Relaxed structures: Fe3O4

In Fe3O4, one Fe atom in 12 (4-fold site) was replaced by Co, Ni or Zn. All runs used one cell of 28 atoms, in which the atoms and the lattice relaxed.

Co substituting for Fe (4-fold site) in Fe3O4 (Fd-3m), 1 in 12, spin-polarized, relaxed in PBEsol (VASP):
{"group": "P-4m2", "cell": {"a": 5.826, "c": 8.256}, "sites": [["Co", "1d", 0, 0, 0.5], ["Fe", "1b", 0.5, 0.5, 0], ["Fe", "2g", 0, 0.5, 0.7501], ["Fe", "4j", 0, 0.2498, 0.1259], ["Fe", "4k", 0.2491, 0.5, 0.3759], ["O", "4j", 0, 0.2411, 0.8806], ["O", "4j", 0, 0.2587, 0.3705], ["O", "4k", 0.2406, 0.5, 0.1303], ["O", "4k", 0.26, 0.5, 0.6208]]}

Ni substituting for Fe (4-fold site) in Fe3O4 (Fd-3m), 1 in 12, spin-polarized, relaxed in PBEsol (VASP):
{"group": "P-4m2", "cell": {"a": 5.831, "c": 8.25}, "sites": [["Fe", "1b", 0.5, 0.5, 0], ["Fe", "2g", 0, 0.5, 0.7496], ["Fe", "4j", 0, 0.2499, 0.1259], ["Fe", "4k", 0.2486, 0.5, 0.3753], ["Ni", "1d", 0, 0, 0.5], ["O", "4j", 0, 0.241, 0.8803], ["O", "4j", 0, 0.2621, 0.3698], ["O", "4k", 0.2401, 0.5, 0.129], ["O", "4k", 0.2614, 0.5, 0.6215]]}

Zn substituting for Fe (4-fold site) in Fe3O4 (Fd-3m), 1 in 12, spin-polarized, relaxed in PBEsol (VASP):
{"group": "P-4m2", "cell": {"a": 5.873, "c": 8.304}, "sites": [["Fe", "1b", 0.5, 0.5, 0], ["Fe", "2g", 0, 0.5, 0.7494], ["Fe", "4j", 0, 0.2506, 0.124], ["Fe", "4k", 0.2503, 0.5, 0.3743], ["O", "4j", 0, 0.2419, 0.8807], ["O", "4j", 0, 0.2682, 0.3635], ["O", "4k", 0.242, 0.5, 0.1272], ["O", "4k", 0.2601, 0.5, 0.6212], ["Zn", "1d", 0, 0, 0.5]]}
